BaSi7P10 (P1)

The starting structure is a calculated one from the Open Quantum Materials Database.

How was it computed?
Structure relaxed by HSE06 in the program VASP. Relaxed separately: r2SCAN (VASP).

Computing times, on virtual CPUs of a shared Intel Xeon server
Method | k-points | One run
HSE06 (VASP) | 3×2×2 | not given
r2SCAN (VASP) | 4×3×3 | not given
SCAN (VASP) | 4×3×3 | not given
LMBJ (VASP) | 4×3×3 | not given
PBE0 (Quantum ESPRESSO) | 2×2×2 | 3 min on 8 CPUs
One run is the wall time to compute the 18-atom cell from scratch, at fixed geometry with those k-points, plus any analysis of its bands, orbitals and charges, which differs between methods. Semilocal runs correct the energies, forces and stresses of HSE06 (VASP) for a coarse k-mesh, and a single run's time leaves them out.

The formation energy's elemental references include orthorhombic P. The HSE06 k-mesh is coarse, which can put its gap about 0.05 eV off.

Where are the atoms?
The crystal is triclinic (P1). Its primitive cell in extended XYZ format, in Å:
18
Lattice="-6.1937 0.0009 -0.0137 2.1496 -7.8351 0.0053 1.2368 2.7867 7.5884" pbc="T T T"
Si 2.072 -5.213 3.404
Si -0.091 -4.347 0.666
Si -1.013 -0.279 5.609
Si -0.982 -3.574 3.967
Si -3.05 0.925 2.753
Si -3.081 -2.522 1.303
Si -4.099 -1.912 4.691
P 1.154 -0.51 6.211
P 1.062 -3.894 4.908
P -0.958 0.549 3.468
P -0.937 -2.678 1.92
P -0.856 -6.398 0.631
P -1.869 1.244 6.93
P -2.039 -2.319 5.506
P -2.042 -5.55 4.226
P -4.199 -1.026 2.635
P -4.103 -4.548 1.247
Ba -6.173 -0.01 -0.01

What does the calculation predict?
Band gap (eV): HSE06 gives 1.38, r2SCAN gives 1.01
Formation energy (eV/atom): HSE06 gives −0.346, r2SCAN gives −0.369
Volume per atom (Å³): HSE06 gives 20.45, r2SCAN gives 20.62

In HSE06 the gap is indirect; the conduction edge is mainly Si p, P p and P s. PBE0 typically makes a semiconductor's gap 0.5 eV too wide. The hybrid PBE0 in the program Quantum ESPRESSO disagrees on the band gap, giving 2.02 eV. PBEsol in the program GPAW disagrees on the band gap, giving 0.56 eV.

What is known of its stability?
At 0 K, the machine-learned potential PET-OMat-S finds no imaginary vibration in a supercell of 36 atoms.